Relaxed structures: V3Pd4

In V3Pd4, one Pd atom in 16 (15-fold site) was replaced by Zn, Ag or Pt. All runs used one cell of 28 atoms, in which the atoms and the lattice relaxed.

V3Pd4 (Cmmm), relaxed in r2SCAN:
{"group": "Cmmm", "cell": {"a": 4.803, "b": 8.317, "c": 4.933}, "sites": [["Pd", "4j", 0, 0.3334, 0.5], ["Pd", "4k", 0, 0, 0.2552], ["V", "2b", 0, 0.5, 0], ["V", "4e", 0.25, 0.25, 0]]}

V3Pd4 (started in Cmmm), relaxed in PBEsol:
{"group": "P6/mmm", "cell": {"a": 4.767, "c": 4.906}, "sites": [["Pd", "2d", "1/3", "2/3", 0.5], ["Pd", "2e", 0, 0, 0.2549], ["V", "3f", 0, 0.5, 0]]}

V3Pd4 (Cmmm), relaxed in r2SCAN+SOC:
{"group": "Cmmm", "cell": {"a": 4.803, "b": 8.317, "c": 4.933}, "sites": [["Pd", "4j", 0, 0.3334, 0.5], ["Pd", "4k", 0, 0, 0.2552], ["V", "2b", 0, 0.5, 0], ["V", "4e", 0.25, 0.25, 0]]}

Zn substituting for Pd (15-fold site) in V3Pd4 (Cmmm), 1 in 16, relaxed in r2SCAN:
{"group": "Fmm2", "cell": {"a": 9.571, "b": 9.921, "c": 16.564}, "sites": [["Pd", "4a", 0, 0, 0.4161], ["Pd", "4a", 0, 0, 0.5842], ["Pd", "4a", 0, 0, 0.9204], ["Pd", "8c", 0, 0.1221, 0.7513], ["Pd", "8c", 0, 0.123, 0.2486], ["Pd", "8d", 0.2432, 0, 0.1649], ["Pd", "8d", 0.2489, 0, 0.833], ["Pd", "16e", 0.246, 0.1225, 0.0001], ["V", "8b", 0.25, 0.25, 0.2495], ["V", "8c", 0, 0.2429, 0.5005], ["V", "16e", 0.1252, 0.2437, 0.625], ["V", "16e", 0.1253, 0.2496, 0.3749], ["Zn", "4a", 0, 0, 0.0834]]}

Zn substituting for Pd (15-fold site) in V3Pd4 (Cmmm), 1 in 16, relaxed in PBEsol:
{"group": "Fmm2", "cell": {"a": 9.504, "b": 9.868, "c": 16.447}, "sites": [["Pd", "4a", 0, 0, 0.4162], ["Pd", "4a", 0, 0, 0.5843], ["Pd", "4a", 0, 0, 0.9204], ["Pd", "8c", 0, 0.1223, 0.7512], ["Pd", "8c", 0, 0.1231, 0.2488], ["Pd", "8d", 0.2434, 0, 0.1649], ["Pd", "8d", 0.2488, 0, 0.833], ["Pd", "16e", 0.2464, 0.1227, 0], ["V", "8b", 0.25, 0.25, 0.2495], ["V", "8c", 0, 0.2434, 0.5005], ["V", "16e", 0.1252, 0.2496, 0.375], ["V", "16e", 0.1253, 0.2441, 0.625], ["Zn", "4a", 0, 0, 0.0834]]}

Zn substituting for Pd (15-fold site) in V3Pd4 (Cmmm), 1 in 16, relaxed in r2SCAN+SOC:
{"group": "Fmm2", "cell": {"a": 9.57, "b": 9.924, "c": 16.56}, "sites": [["Pd", "4a", 0, 0, 0.4162], ["Pd", "4a", 0, 0, 0.5842], ["Pd", "4a", 0, 0, 0.9204], ["Pd", "8c", 0, 0.1221, 0.7513], ["Pd", "8c", 0, 0.123, 0.2486], ["Pd", "8d", 0.2433, 0, 0.1649], ["Pd", "8d", 0.2489, 0, 0.833], ["Pd", "16e", 0.2461, 0.1225, 0.0001], ["V", "8b", 0.25, 0.25, 0.2495], ["V", "8c", 0, 0.2432, 0.5005], ["V", "16e", 0.1252, 0.2437, 0.625], ["V", "16e", 0.1253, 0.2493, 0.3749], ["Zn", "4a", 0, 0, 0.0835]]}

Ag substituting for Pd (15-fold site) in V3Pd4 (Cmmm), 1 in 16, relaxed in r2SCAN:
{"group": "Fmm2", "cell": {"a": 9.603, "b": 9.917, "c": 16.632}, "sites": [["Ag", "4a", 0, 0, 0.0834], ["Pd", "4a", 0, 0, 0.4161], ["Pd", "4a", 0, 0, 0.583], ["Pd", "4a", 0, 0, 0.9158], ["Pd", "8c", 0, 0.1223, 0.7512], ["Pd", "8c", 0, 0.1229, 0.2492], ["Pd", "8d", 0.2494, 0, 0.6674], ["Pd", "8d", 0.2495, 0, 0.3335], ["Pd", "16e", 0.247, 0.1225, 0.9998], ["V", "8b", 0.25, 0.25, 0.25], ["V", "8c", 0, 0.2433, 0.4997], ["V", "16e", 0.1251, 0.2495, 0.3749], ["V", "16e", 0.1256, 0.2439, 0.6252]]}

Ag substituting for Pd (15-fold site) in V3Pd4 (Cmmm), 1 in 16, relaxed in PBEsol:
{"group": "Fmm2", "cell": {"a": 9.534, "b": 9.86, "c": 16.51}, "sites": [["Ag", "4a", 0, 0, 0.0834], ["Pd", "4a", 0, 0, 0.4162], ["Pd", "4a", 0, 0, 0.5831], ["Pd", "4a", 0, 0, 0.9158], ["Pd", "8c", 0, 0.1225, 0.751], ["Pd", "8c", 0, 0.123, 0.2494], ["Pd", "8d", 0.2494, 0, 0.6673], ["Pd", "8d", 0.2497, 0, 0.3335], ["Pd", "16e", 0.2476, 0.1227, 0.9998], ["V", "8b", 0.25, 0.25, 0.25], ["V", "8c", 0, 0.2441, 0.4997], ["V", "16e", 0.1251, 0.2496, 0.3749], ["V", "16e", 0.1256, 0.2447, 0.6252]]}

Ag substituting for Pd (15-fold site) in V3Pd4 (Cmmm), 1 in 16, relaxed in r2SCAN+SOC:
{"group": "Fmm2", "cell": {"a": 9.602, "b": 9.918, "c": 16.629}, "sites": [["Ag", "4a", 0, 0, 0.0834], ["Pd", "4a", 0, 0, 0.4162], ["Pd", "4a", 0, 0, 0.5831], ["Pd", "4a", 0, 0, 0.9158], ["Pd", "8c", 0, 0.1223, 0.7511], ["Pd", "8c", 0, 0.1229, 0.2492], ["Pd", "8d", 0.2495, 0, 0.6674], ["Pd", "8d", 0.2496, 0, 0.3335], ["Pd", "16e", 0.247, 0.1225, 0.9998], ["V", "8b", 0.25, 0.25, 0.25], ["V", "8c", 0, 0.2432, 0.4997], ["V", "16e", 0.1251, 0.2494, 0.3749], ["V", "16e", 0.1256, 0.2441, 0.6252]]}

Pt substituting for Pd (15-fold site) in V3Pd4 (Cmmm), 1 in 16, relaxed in r2SCAN:
{"group": "Fmm2", "cell": {"a": 9.611, "b": 9.852, "c": 16.648}, "sites": [["Pd", "4a", 0, 0, 0.4168], ["Pd", "4a", 0, 0, 0.5834], ["Pd", "4a", 0, 0, 0.9168], ["Pd", "8c", 0, 0.1224, 0.251], ["Pd", "8c", 0, 0.1225, 0.7494], ["Pd", "8d", 0.2498, 0, 0.8333], ["Pd", "8d", 0.25, 0, 0.1666], ["Pd", "16e", 0.2476, 0.1225, 0.4998], ["Pt", "4a", 0, 0, 0.0833], ["V", "8b", 0.25, 0.25, 0.2499], ["V", "8c", 0, 0.2471, 0.0002], ["V", "16e", 0.1246, 0.2472, 0.1249], ["V", "16e", 0.1248, 0.2499, 0.875]]}

Pt substituting for Pd (15-fold site) in V3Pd4 (Cmmm), 1 in 16, relaxed in PBEsol:
{"group": "Fmm2", "cell": {"a": 9.54, "b": 9.804, "c": 16.523}, "sites": [["Pd", "4a", 0, 0, 0.4168], ["Pd", "4a", 0, 0, 0.5834], ["Pd", "4a", 0, 0, 0.9168], ["Pd", "8c", 0, 0.1226, 0.2508], ["Pd", "8c", 0, 0.1226, 0.7495], ["Pd", "8d", 0.2499, 0, 0.8333], ["Pd", "8d", 0.2499, 0, 0.1666], ["Pd", "16e", 0.2482, 0.1227, 0.4999], ["Pt", "4a", 0, 0, 0.0833], ["V", "8b", 0.25, 0.25, 0.25], ["V", "8c", 0, 0.2477, 0.0002], ["V", "16e", 0.1247, 0.2478, 0.125], ["V", "16e", 0.1249, 0.2499, 0.875]]}

Pt substituting for Pd (15-fold site) in V3Pd4 (Cmmm), 1 in 16, relaxed in r2SCAN+SOC:
{"group": "Fmm2", "cell": {"a": 9.609, "b": 9.855, "c": 16.643}, "sites": [["Pd", "4a", 0, 0, 0.4168], ["Pd", "4a", 0, 0, 0.5834], ["Pd", "4a", 0, 0, 0.917], ["Pd", "8c", 0, 0.1224, 0.2509], ["Pd", "8c", 0, 0.1225, 0.7494], ["Pd", "8d", 0.2497, 0, 0.1665], ["Pd", "8d", 0.2498, 0, 0.8333], ["Pd", "16e", 0.2476, 0.1226, 0.4998], ["Pt", "4a", 0, 0, 0.0833], ["V", "8b", 0.25, 0.25, 0.2499], ["V", "8c", 0, 0.2469, 0.0003], ["V", "16e", 0.1246, 0.2475, 0.1249], ["V", "16e", 0.1248, 0.2497, 0.875]]}
